Relaxed structures: Ca3La4

Films of Ca3La4 with (101) faces were cut to different thicknesses. Each has the bulk's composition, and bare surfaces. Indices refer to the conventional cell of the ordered crystal (I4/mmm). On the cubic axes of the simpler crystal in which Ca and La aren't told apart, (101) is of the type {771}. The in-plane lattice was held at the bulk's, and all atoms relaxed.

Ca3La4 (I4/mmm), relaxed in PBEsol (our DFT code):
{"group": "I4/mmm", "cell": {"a": 3.713, "c": 37.493}, "sites": [["Ca", "2a", 0, 0, 0], ["Ca", "4e", 0, 0, 0.2884], ["La", "4e", 0, 0, 0.1373], ["La", "4e", 0, 0, 0.4255]]}

Ca3La4 (I4/mmm), relaxed in BLYP (SIESTA):
{"group": "I4/mmm", "cell": {"a": 3.866, "c": 38.365}, "sites": [["Ca", "2a", 0, 0, 0], ["Ca", "4e", 0, 0, 0.2868], ["La", "4e", 0, 0, 0.1401], ["La", "4e", 0, 0, 0.4259]]}

The (101) surface of Ca3La4 (I4/mmm), 7.4 Å film, relaxed in r2SCAN (our DFT code):
14
Lattice="3.813 0 0 -1.9065 19.3238 0 0 0 19.8385" pbc="T T F"
La 1.907 3.072 6.75
Ca 1.907 7.149 7.205
Ca 1.907 18.818 7.306
La 1.907 14.576 7.466
Ca 0 10.644 8.75
La 0 4.663 9.275
La 0 16.527 9.851
La 1.907 1.671 9.988
La 1.907 13.535 10.563
Ca 1.907 7.554 11.089
La 0 3.622 12.373
Ca 1.907 18.704 12.532
Ca 0 11.049 12.633
La 0 15.126 13.088

The (101) surface of Ca3La4 (I4/mmm), 7.4 Å film, relaxed in PBEsol (our DFT code):
14
Lattice="3.7126 0 0 -1.8563 18.8381 0 0 0 19.8385" pbc="T T F"
La 1.856 2.983 6.802
Ca 1.856 6.947 7.284
Ca 1.856 18.366 7.345
La 1.856 14.209 7.559
Ca 0 10.457 8.781
La 0 4.471 9.245
La 0 16.175 9.831
La 1.856 1.565 10.008
La 1.856 13.269 10.593
Ca 1.856 7.283 11.057
La 0 3.532 12.279
Ca 1.856 18.213 12.494
Ca 0 10.793 12.554
La 0 14.757 13.037

The (101) surface of Ca3La4 (I4/mmm), 7.4 Å film, relaxed in BLYP (SIESTA):
14
Lattice="3.8667 0 0 -1.9333 19.2764 0 0 0 19.8385" pbc="T T F"
La 1.933 3.057 6.685
Ca 1.933 7.172 7.254
La 1.933 14.614 7.332
Ca 1.933 18.86 7.378
Ca 0 10.621 8.76
La 0 4.731 9.229
La 0 16.523 9.765
La 1.933 1.63 10.074
La 1.933 13.423 10.609
Ca 1.933 7.532 11.079
La 0 3.539 12.506
Ca 1.933 18.57 12.461
Ca 0 10.981 12.584
La 0 15.096 13.153

The (101) surface of Ca3La4 (I4/mmm), 11.1 Å film, relaxed in r2SCAN (our DFT code):
21
Lattice="3.813 0 0 -1.9065 19.3238 0 0 0 23.5331" pbc="T T F"
La 1.907 3.197 6.649
Ca 1.907 7.322 6.794
La 1.907 14.166 7.577
Ca 1.907 18.93 7.728
Ca 0 10.647 8.712
La 0 4.916 8.938
La 0 16.063 9.762
La 1.907 2.184 10.17
Ca 1.907 7.652 10.68
La 1.907 13.235 11.059
Ca 1.907 18.573 11.767
La 0 4.588 12.474
Ca 0 10.17 12.853
La 0 15.638 13.363
La 1.907 1.76 13.771
La 1.907 12.906 14.595
Ca 1.907 7.176 14.821
Ca 1.907 18.216 15.805
La 0 3.657 15.956
Ca 0 10.5 16.739
La 0 14.626 16.884

The (101) surface of Ca3La4 (I4/mmm), 11.1 Å film, relaxed in PBEsol (our DFT code):
21
Lattice="3.7126 0 0 -1.8563 18.8381 0 0 0 23.5331" pbc="T T F"
La 1.856 3.029 6.781
Ca 1.856 7.14 6.914
La 1.856 13.75 7.694
Ca 1.856 18.477 7.831
Ca 0 10.42 8.835
La 0 4.784 8.976
La 0 15.68 9.778
La 1.856 2.155 10.243
Ca 1.856 7.417 10.723
La 1.856 12.984 11.113
Ca 1.856 18.106 11.767
La 0 4.391 12.42
Ca 0 9.958 12.81
La 0 15.22 13.29
La 1.856 1.695 13.755
La 1.856 12.591 14.557
Ca 1.856 6.955 14.698
Ca 1.856 17.735 15.703
La 0 3.625 15.839
Ca 0 10.235 16.619
La 0 14.346 16.752

The (101) surface of Ca3La4 (I4/mmm), 11.1 Å film, relaxed in BLYP (SIESTA):
21
Lattice="3.8667 0 0 -1.9333 19.2764 0 0 0 23.5331" pbc="T T F"
La 1.933 3.072 6.556
Ca 1.933 7.364 6.815
La 1.933 13.912 7.493
Ca 1.933 19.021 7.762
La 0 5.012 8.838
Ca 0 10.601 8.754
La 0 16.063 9.621
La 1.933 2.177 10.159
Ca 1.933 7.646 10.706
La 1.933 13.19 11.03
Ca 1.933 18.528 11.767
La 0 4.589 12.503
Ca 0 10.133 12.827
La 0 15.602 13.375
La 1.933 1.716 13.912
La 1.933 12.767 14.695
Ca 1.933 7.178 14.779
Ca 1.933 18.035 15.771
La 0 3.867 16.04
Ca 0 10.415 16.718
La 0 14.707 16.977
